Relaxed structures: Cd5ZnS4Se2

One point defect at a time was put into Cd5ZnS4Se2: S vacancy (site 1 of 4); S vacancy (site 4 of 4); Zn-on-Se antisite (site 1 of 2). The perfect cell has 36 atoms. Its lattice was held, and the atoms relaxed.

A neutral S vacancy (site 1 of 4) in Cd5ZnS4Se2 (P3m1), 36-atom cell, relaxed in r2SCAN (VASP):
35
Lattice="0 7.1974 0 -6.2331 3.5987 0 0 0 20.5157" pbc="T T T"
Cd -2.057 1.251 0.219
Cd -4.176 4.85 0.219
Cd 0 4.899 0.303
S -2.058 1.286 2.799
S -4.175 4.884 2.799
S 0 4.965 2.895
Zn -2.061 3.696 3.461
Zn -4.172 7.295 3.461
Zn 0 0.196 3.646
S -2.201 3.536 5.755
S -4.032 7.135 5.755
Cd -1.528 0.97 6.197
Cd -4.705 4.569 6.197
Cd 0 4.408 6.643
Se -4.212 4.712 8.937
Se -2.021 8.31 8.937
Se 0 4.814 9.212
Cd -2.142 3.501 10.021
Cd -4.091 7.099 10.021
Cd 0 0.082 10.241
Se -2.1 3.576 12.718
Se -4.133 7.175 12.718
Se 0 0.007 12.872
Cd 0 4.74 13.786
Cd -4.116 4.813 13.865
Cd -2.117 8.411 13.865
S -2.094 1.238 16.425
S -4.139 4.837 16.425
S 0 4.808 16.366
Cd 0 0.013 17.24
Cd -2.062 3.638 17.323
Cd -4.171 7.237 17.323
S 0 0.052 19.819
S -2.06 3.673 19.895
S -4.173 7.271 19.895

A neutral S vacancy (site 1 of 4) in Cd5ZnS4Se2 (P3m1), 36-atom cell, relaxed in PBEsol (VASP):
35
Lattice="0 7.1386 0 -6.1822 3.5693 0 0 0 20.3581" pbc="T T T"
Cd -2.041 1.239 0.216
Cd -4.141 4.808 0.216
Cd 0 4.86 0.302
S -2.042 1.286 2.774
S -4.14 4.855 2.774
S 0 4.934 2.871
Zn -2.05 3.68 3.423
Zn -4.132 7.249 3.423
Zn 0 0.198 3.617
S -2.191 3.504 5.712
S -3.991 7.073 5.712
Cd -1.512 0.967 6.141
Cd -4.67 4.536 6.141
Cd 0 4.359 6.596
Se -4.177 4.666 8.858
Se -2.005 8.235 8.858
Se 0 4.781 9.147
Cd -2.121 3.466 9.943
Cd -4.061 7.035 9.943
Cd 0 0.091 10.171
Se -2.085 3.542 12.619
Se -4.097 7.112 12.619
Se 0 0.005 12.78
Cd 0 4.695 13.683
Cd -4.08 4.771 13.768
Cd -2.102 8.341 13.768
S 0 4.766 16.241
S -2.077 1.225 16.305
S -4.105 4.795 16.305
Cd 0 0.01 17.111
Cd -2.044 3.606 17.193
Cd -4.138 7.176 17.193
S 0 0.051 19.667
S -2.042 3.641 19.744
S -4.14 7.211 19.744

A neutral S vacancy (site 4 of 4) in Cd5ZnS4Se2 (P3m1), 36-atom cell, relaxed in r2SCAN (VASP):
{"group": "P31m", "cell": {"a": 7.197, "c": 20.516}, "sites": [["Cd", "1a", 0, 0, 0.008], ["Cd", "1a", 0, 0, 0.3149], ["Cd", "1a", 0, 0, 0.7153], ["Cd", "2b", "1/3", "2/3", 0.3228], ["Cd", "2b", "1/3", "2/3", 0.6733], ["Cd", "2b", "1/3", "2/3", 0.999], ["Cd", "3c", 0, 0.3005, 0.8316], ["Cd", "3c", 0, 0.3241, 0.5046], ["S", "1a", 0, 0, 0.1318], ["S", "2b", "1/3", "2/3", 0.126], ["S", "2b", "1/3", "2/3", 0.7993], ["S", "3c", 0, 0.3253, 0.9574], ["S", "3c", 0, 0.3379, 0.2759], ["Se", "1a", 0, 0, 0.4457], ["Se", "2b", "1/3", "2/3", 0.4539], ["Se", "3c", 0, 0.3067, 0.6351], ["Zn", "3c", 0, 0.3382, 0.1611]]}

A neutral S vacancy (site 4 of 4) in Cd5ZnS4Se2 (P3m1), 36-atom cell, relaxed in PBEsol (VASP):
{"group": "P31m", "cell": {"a": 7.139, "c": 20.358}, "sites": [["Cd", "1a", 0, 0, 0.0077], ["Cd", "1a", 0, 0, 0.3147], ["Cd", "1a", 0, 0, 0.7169], ["Cd", "2b", "1/3", "2/3", 0.3231], ["Cd", "2b", "1/3", "2/3", 0.6732], ["Cd", "2b", "1/3", "2/3", 0.9987], ["Cd", "3c", 0, 0.2999, 0.8311], ["Cd", "3c", 0, 0.3234, 0.505], ["S", "1a", 0, 0, 0.1316], ["S", "2b", "1/3", "2/3", 0.1257], ["S", "2b", "1/3", "2/3", 0.799], ["S", "3c", 0, 0.3252, 0.957], ["S", "3c", 0, 0.3381, 0.2762], ["Se", "1a", 0, 0, 0.4455], ["Se", "2b", "1/3", "2/3", 0.4543], ["Se", "3c", 0, 0.3044, 0.6355], ["Zn", "3c", 0, 0.3381, 0.1609]]}

A neutral Zn-on-Se antisite (site 1 of 2) in Cd5ZnS4Se2 (P3m1), 36-atom cell, relaxed in r2SCAN (VASP):
36
Lattice="0 7.1974 0 -6.2331 3.5987 0 0 0 20.5157" pbc="T T T"
Cd -2.089 1.282 0.118
Cd -4.157 4.881 0.118
Cd -0.006 4.86 0.242
S -4.159 4.759 2.692
S -2.079 8.358 2.692
S -0.002 4.752 2.778
Zn -2.109 3.538 3.354
Zn -4.125 7.136 3.354
Zn -0.002 7.172 3.355
S -2.117 3.48 5.693
S -4.124 7.079 5.693
S -0.004 7.111 5.696
Cd -0.004 4.683 6.436
Cd -4.166 4.698 6.605
Cd -2.075 8.297 6.606
Se -0.007 4.233 9.077
Se -4.245 4.44 9.258
Se -2.003 8.039 9.258
Cd -0.008 6.521 10.226
Cd -2.153 3.259 10.294
Cd -4.095 6.857 10.294
Zn -0.004 0.272 12.585
Se -2.412 3.87 12.892
Se -3.833 7.468 12.891
Cd -0.006 4.905 13.26
Cd -1.599 1.687 14.122
Cd -4.647 5.287 14.124
S -0.007 5.009 16.073
S -2.077 1.391 16.565
S -4.17 4.99 16.567
Cd -1.972 3.86 17.234
Cd -4.275 7.459 17.235
Cd -0.008 0.066 17.289
S -0.006 0.04 19.833
S -2.057 3.699 19.793
S -4.189 7.298 19.793

A neutral Zn-on-Se antisite (site 1 of 2) in Cd5ZnS4Se2 (P3m1), 36-atom cell, relaxed in PBEsol (VASP):
36
Lattice="0 7.1386 0 -6.1822 3.5693 0 0 0 20.3581" pbc="T T T"
Cd -2.072 1.27 0.115
Cd -4.122 4.84 0.114
Cd -0.006 4.817 0.236
S -4.126 4.719 2.667
S -2.064 8.289 2.667
S -0.004 4.712 2.755
Zn -2.092 3.508 3.324
Zn -4.097 7.077 3.324
Zn -0.004 7.113 3.323
S -2.101 3.45 5.655
S -4.09 7.019 5.655
S -0.004 7.054 5.656
Cd -0.004 4.646 6.385
Cd -4.132 4.659 6.565
Cd -2.059 8.228 6.565
Se -0.005 4.171 9
Se -4.217 4.405 9.198
Se -1.976 7.974 9.199
Cd -0.005 6.443 10.138
Cd -2.138 3.236 10.229
Cd -4.055 6.805 10.23
Zn -0.004 0.279 12.471
Se -2.407 3.86 12.797
Se -3.786 7.43 12.798
Cd -0.006 4.869 13.18
Cd -1.571 1.694 14.01
Cd -4.622 5.265 14.012
S -0.007 4.964 15.949
S -2.058 1.373 16.431
S -4.138 4.943 16.433
Cd -1.957 3.821 17.096
Cd -4.238 7.39 17.096
Cd -0.007 0.062 17.155
S -2.041 3.667 19.634
S -4.154 7.237 19.635
S -0.006 0.038 19.678
